Relaxed structures: Sc2FeCo3

In Sc2FeCo3, one Sc atom in 8 was replaced by Ti, Dy or Hf. All runs used one cell of 24 atoms, in which the atoms and the lattice relaxed.

Sc2FeCo3 (R-3m), spin-polarized, relaxed in r2SCAN+rVV10:
{"group": "R-3m", "cell": {"a": 4.951, "c": 11.665}, "sites": [["Co", "9d", 0, 0.5, 0.5], ["Fe", "3a", 0, 0, 0], ["Sc", "6c", 0, 0, 0.3736]]}

Ti substituting for Sc in Sc2FeCo3 (R-3m), 1 in 8, spin-polarized, relaxed in r2SCAN (doubtful):
{"group": "R3m", "cell": {"a": 9.896, "c": 11.665}, "sites": [["Co", "9b", 0.0838, 0.1676, 0.1667], ["Co", "9b", 0.1654, 0.0827, 0.8315], ["Co", "18c", 0.0013, 0.2487, 0.5007], ["Fe", "3a", 0, 0, 0.9997], ["Fe", "9b", 0.1682, 0.3363, 0.3327], ["Sc", "3a", 0, 0, 0.3758], ["Sc", "9b", 0.0001, 0.5001, 0.6264], ["Sc", "9b", 0.0019, 0.501, 0.3734], ["Ti", "3a", 0, 0, 0.6283]]}

Ti substituting for Sc in Sc2FeCo3 (R-3m), 1 in 8, spin-polarized, relaxed in PBEsol:
{"group": "R3m", "cell": {"a": 9.708, "c": 11.401}, "sites": [["Co", "9b", 0.0834, 0.1669, 0.1667], ["Co", "9b", 0.165, 0.0825, 0.8301], ["Co", "18c", 0.001, 0.2473, 0.5013], ["Fe", "3a", 0, 0, 0.9995], ["Fe", "9b", 0.1683, 0.3367, 0.3329], ["Sc", "3a", 0, 0, 0.3758], ["Sc", "9b", 0.0013, 0.5006, 0.3737], ["Sc", "9b", 0.1667, 0.3334, 0.9595], ["Ti", "3a", 0, 0, 0.6279]]}

Ti substituting for Sc in Sc2FeCo3 (R-3m), 1 in 8, spin-polarized, relaxed in r2SCAN+rVV10 (doubtful):
{"group": "R3m", "cell": {"a": 9.861, "c": 11.629}, "sites": [["Co", "9b", 0.0838, 0.1676, 0.1667], ["Co", "9b", 0.1654, 0.0827, 0.8315], ["Co", "18c", 0.0013, 0.2486, 0.5007], ["Fe", "3a", 0, 0, 0.9997], ["Fe", "9b", 0.1682, 0.3363, 0.3328], ["Sc", "3a", 0, 0, 0.3757], ["Sc", "9b", 0.0001, 0.5001, 0.6263], ["Sc", "9b", 0.0018, 0.5009, 0.3735], ["Ti", "3a", 0, 0, 0.628]]}

Hf substituting for Sc in Sc2FeCo3 (R-3m), 1 in 8, spin-polarized, relaxed in r2SCAN:
{"group": "R3m", "cell": {"a": 9.936, "c": 11.684}, "sites": [["Co", "9b", 0.0836, 0.1672, 0.1665], ["Co", "9b", 0.1662, 0.0831, 0.8322], ["Co", "18c", 0.0005, 0.2488, 0.5007], ["Fe", "3a", 0, 0, 0.9999], ["Fe", "9b", 0.1673, 0.3346, 0.3333], ["Hf", "3a", 0, 0, 0.6263], ["Sc", "3a", 0, 0, 0.3708], ["Sc", "9b", 0.0002, 0.5001, 0.6266], ["Sc", "9b", 0.1679, 0.3357, 0.7077]]}

Hf substituting for Sc in Sc2FeCo3 (R-3m), 1 in 8, spin-polarized, relaxed in PBEsol:
{"group": "R3m", "cell": {"a": 9.759, "c": 11.446}, "sites": [["Co", "9b", 0.0836, 0.1671, 0.1664], ["Co", "9b", 0.1661, 0.083, 0.8319], ["Co", "18c", 0.0006, 0.2486, 0.5009], ["Fe", "3a", 0, 0, 0.9998], ["Fe", "9b", 0.1673, 0.3347, 0.3333], ["Hf", "3a", 0, 0, 0.6257], ["Sc", "3a", 0, 0, 0.3705], ["Sc", "9b", 0.0003, 0.5002, 0.6264], ["Sc", "9b", 0.168, 0.3361, 0.7082]]}

Hf substituting for Sc in Sc2FeCo3 (R-3m), 1 in 8, spin-polarized, relaxed in r2SCAN+rVV10:
{"group": "R3m", "cell": {"a": 9.899, "c": 11.648}, "sites": [["Co", "9b", 0.0836, 0.1672, 0.1665], ["Co", "9b", 0.1663, 0.0831, 0.8322], ["Co", "18c", 0.0005, 0.2488, 0.5007], ["Fe", "3a", 0, 0, 0.9998], ["Fe", "9b", 0.1673, 0.3346, 0.3333], ["Hf", "3a", 0, 0, 0.6262], ["Sc", "3a", 0, 0, 0.3709], ["Sc", "9b", 0.0002, 0.5001, 0.6265], ["Sc", "9b", 0.1679, 0.3358, 0.7078]]}
